Relaxed structures: PbSiGe2

Films of PbSiGe2 with (11-20) faces were cut to different thicknesses. Each has the bulk's composition, and bare surfaces. Indices refer to the conventional cell of the ordered crystal (R3m). On the cubic axes of the simpler crystal in which Si and Pb aren't told apart, (11-20) is of the type {110}. The in-plane lattice was held at the bulk's, and all atoms relaxed.

The (11-20) surface of PbSiGe2 (R3m), 4.2 Å film, relaxed in PBE (GPAW):
8
Lattice="7.4494 -0.0001 0 -2.3988 6.9178 0 0 0 15.1134" pbc="T T F"
Ge 0.95 6.899 6
Ge -1.234 3.743 6.422
Pb 3.921 2.377 7.274
Si -0.921 6.005 7.265
Si 0.279 2.546 7.848
Pb 2.721 5.836 7.839
Ge -0.035 0.284 8.691
Ge 2.149 3.44 9.113
